Relaxed structures: Zr2TaSi2

The amount of Bi in Zr2TaSi2 was varied, by putting it in place of one Si atom in cells of 20 and 10 atoms. In each cell the atoms and the lattice relaxed.

Zr2TaSi2 (P4/mbm), relaxed in AM05 (VASP):
{"group": "P4/mbm", "cell": {"a": 6.823, "c": 3.689}, "sites": [["Si", "4h", 0.1254, 0.3746, 0.5], ["Ta", "2b", 0, 0, 0.5], ["Zr", "4g", 0.1749, 0.6749, 0]]}

Zr2TaSi2 (P4/mbm), relaxed in BEEF-vdW (VASP):
{"group": "P4/mbm", "cell": {"a": 6.875, "c": 3.74}, "sites": [["Si", "4h", 0.1252, 0.3748, 0.5], ["Ta", "2b", 0, 0, 0.5], ["Zr", "4g", 0.175, 0.675, 0]]}

Zr2TaSi2 (P4/mbm), relaxed in r2SCAN+SOC (our DFT code):
{"group": "P4/mbm", "cell": {"a": 6.856, "c": 3.747}, "sites": [["Si", "4h", 0.1254, 0.3746, 0.5], ["Ta", "2b", 0, 0, 0.5], ["Zr", "4g", 0.1751, 0.6751, 0]]}

Zr2TaSi2 (P4/mbm), relaxed in HSE06 (our DFT code):
{"group": "P4/mbm", "cell": {"a": 6.842, "c": 3.737}, "sites": [["Si", "4h", 0.1258, 0.3742, 0.5], ["Ta", "2b", 0, 0, 0.5], ["Zr", "4g", 0.1747, 0.6747, 0]]}

Bi substituting for Si in Zr2TaSi2 (P4/mbm), 12.5% Bi, relaxed in r2SCAN (our DFT code):
{"group": "Imm2", "cell": {"a": 7.604, "b": 9.801, "c": 9.818}, "sites": [["Bi", "2b", 0, 0.5, 0.8698], ["Si", "2a", 0, 0, 0.3739], ["Si", "2a", 0, 0, 0.625], ["Si", "2b", 0, 0.5, 0.1417], ["Si", "4d", 0, 0.1286, 0.9968], ["Si", "4d", 0, 0.3758, 0.4995], ["Ta", "4d", 0, 0.2406, 0.7446], ["Ta", "4d", 0, 0.249, 0.2502], ["Zr", "4c", 0.2372, 0, 0.1653], ["Zr", "4c", 0.2463, 0, 0.8263], ["Zr", "8e", 0.2432, 0.1783, 0.506]]}

Bi substituting for Si in Zr2TaSi2 (P4/mbm), 12.5% Bi, relaxed in PBEsol (our DFT code):
{"group": "Imm2", "cell": {"a": 7.499, "b": 9.754, "c": 9.773}, "sites": [["Bi", "2b", 0, 0.5, 0.3698], ["Si", "2a", 0, 0, 0.1252], ["Si", "2a", 0, 0, 0.8738], ["Si", "2b", 0, 0.5, 0.6413], ["Si", "4d", 0, 0.1287, 0.4965], ["Si", "4d", 0, 0.3756, 0.9995], ["Ta", "4d", 0, 0.2409, 0.2447], ["Ta", "4d", 0, 0.249, 0.7502], ["Zr", "4c", 0.2376, 0, 0.6652], ["Zr", "4c", 0.2466, 0, 0.3265], ["Zr", "8e", 0.2435, 0.1781, 0.0061]]}

Bi substituting for Si in Zr2TaSi2 (P4/mbm), 12.5% Bi, relaxed in BEEF-vdW (VASP):
{"group": "Imm2", "cell": {"a": 7.593, "b": 9.834, "c": 9.853}, "sites": [["Bi", "2a", 0, 0, 0.1302], ["Si", "2a", 0, 0, 0.8584], ["Si", "2b", 0, 0.5, 0.3752], ["Si", "2b", 0, 0.5, 0.626], ["Si", "4d", 0, 0.1239, 0.5004], ["Si", "4d", 0, 0.3713, 0.0035], ["Ta", "4d", 0, 0.2509, 0.7496], ["Ta", "4d", 0, 0.2596, 0.2555], ["Zr", "4c", 0.2368, 0.5, 0.8353], ["Zr", "4c", 0.2464, 0.5, 0.1735], ["Zr", "8e", 0.243, 0.3216, 0.4937]]}

Bi substituting for Si in Zr2TaSi2 (P4/mbm), 12.5% Bi, relaxed in r2SCAN+SOC (our DFT code):
{"group": "Imm2", "cell": {"a": 7.603, "b": 9.797, "c": 9.815}, "sites": [["Bi", "2b", 0, 0.5, 0.3696], ["Si", "2a", 0, 0, 0.1251], ["Si", "2a", 0, 0, 0.8739], ["Si", "2b", 0, 0.5, 0.6419], ["Si", "4d", 0, 0.1287, 0.4967], ["Si", "4d", 0, 0.3757, 0.9995], ["Ta", "4d", 0, 0.2406, 0.2445], ["Ta", "4d", 0, 0.2489, 0.7503], ["Zr", "4c", 0.2372, 0, 0.6653], ["Zr", "4c", 0.2463, 0, 0.3264], ["Zr", "8e", 0.2432, 0.1781, 0.006]]}

Bi substituting for Si in Zr2TaSi2 (P4/mbm), 12.5% Bi, relaxed in HSE06 (our DFT code):
{"group": "Imm2", "cell": {"a": 7.58, "b": 9.774, "c": 9.789}, "sites": [["Bi", "2b", 0, 0.5, 0.87], ["Si", "2a", 0, 0, 0.3735], ["Si", "2a", 0, 0, 0.6255], ["Si", "2b", 0, 0.5, 0.1416], ["Si", "4d", 0, 0.1289, 0.9969], ["Si", "4d", 0, 0.3754, 0.4993], ["Ta", "4d", 0, 0.241, 0.7447], ["Ta", "4d", 0, 0.2489, 0.2501], ["Zr", "4c", 0.2378, 0, 0.1653], ["Zr", "4c", 0.2465, 0, 0.8265], ["Zr", "8e", 0.2435, 0.1779, 0.5059]]}

Bi substituting for Si in Zr2TaSi2 (P4/mbm), 25% Bi, relaxed in r2SCAN (our DFT code):
10
Lattice="0 0 3.8271 7.0363 0.0356 0 0.0356 7.0363 0" pbc="T T T"
Zr 2.351 1.384 0
Zr 5.832 2.332 0
Zr 1.102 4.603 0
Zr 4.92 5.887 0
Ta 6.941 0.055 1.914
Si 4.516 1.016 1.914
Si 0.876 2.599 1.914
Ta 3.555 3.441 1.914
Si 6.135 4.412 1.914
Bi 2.631 6.131 1.914

Bi substituting for Si in Zr2TaSi2 (P4/mbm), 25% Bi, relaxed in PBEsol (our DFT code):
10
Lattice="0 0 3.7754 7.0025 0.0363 0 0.0363 7.0025 0" pbc="T T T"
Zr 2.344 1.377 0
Zr 5.806 2.323 0
Zr 1.097 4.58 0
Zr 4.897 5.863 0
Ta 6.91 0.054 1.888
Si 4.492 1.009 1.888
Si 0.872 2.583 1.888
Ta 3.537 3.427 1.888
Si 6.103 4.391 1.888
Bi 2.619 6.102 1.888

Bi substituting for Si in Zr2TaSi2 (P4/mbm), 25% Bi, relaxed in AM05 (VASP):
10
Lattice="0 0 3.7689 6.998 0.0376 0 0.0376 6.998 0" pbc="T T T"
Zr 2.343 1.375 0
Zr 5.804 2.323 0
Zr 1.098 4.578 0
Zr 4.892 5.861 0
Ta 6.907 0.055 1.884
Si 4.488 1.008 1.884
Si 0.871 2.583 1.884
Ta 3.535 3.427 1.884
Si 6.101 4.389 1.884
Bi 2.619 6.099 1.884

Bi substituting for Si in Zr2TaSi2 (P4/mbm), 25% Bi, relaxed in BEEF-vdW (VASP):
10
Lattice="0 0 3.8209 7.0704 0.0393 0 0.0393 7.0704 0" pbc="T T T"
Zr 2.368 1.4 0
Zr 5.863 2.348 0
Zr 1.1 4.616 0
Zr 4.955 5.923 0
Ta 6.973 0.061 1.91
Si 4.538 1.022 1.91
Si 0.879 2.61 1.91
Ta 3.576 3.458 1.91
Si 6.165 4.434 1.91
Bi 2.647 6.162 1.91

Bi substituting for Si in Zr2TaSi2 (P4/mbm), 25% Bi, relaxed in r2SCAN+SOC (our DFT code):
10
Lattice="0 0 3.8252 7.0343 0.0377 0 0.0377 7.0343 0" pbc="T T T"
Zr 2.352 1.382 0
Zr 5.832 2.334 0
Zr 1.104 4.602 0
Zr 4.918 5.888 0
Ta 6.939 0.055 1.913
Si 4.517 1.019 1.913
Si 0.877 2.598 1.913
Ta 3.554 3.441 1.913
Si 6.134 4.413 1.913
Bi 2.63 6.129 1.913

Bi substituting for Si in Zr2TaSi2 (P4/mbm), 25% Bi, relaxed in HSE06 (our DFT code):
10
Lattice="0 0 3.8147 7.0124 0.0324 0 0.0324 7.0124 0" pbc="T T T"
Zr 2.341 1.371 0
Zr 5.812 2.322 0
Zr 1.1 4.59 0
Zr 4.894 5.864 0
Ta 6.921 0.049 1.907
Si 4.501 1.011 1.907
Si 0.874 2.589 1.907
Ta 3.539 3.431 1.907
Si 6.111 4.397 1.907
Bi 2.621 6.111 1.907
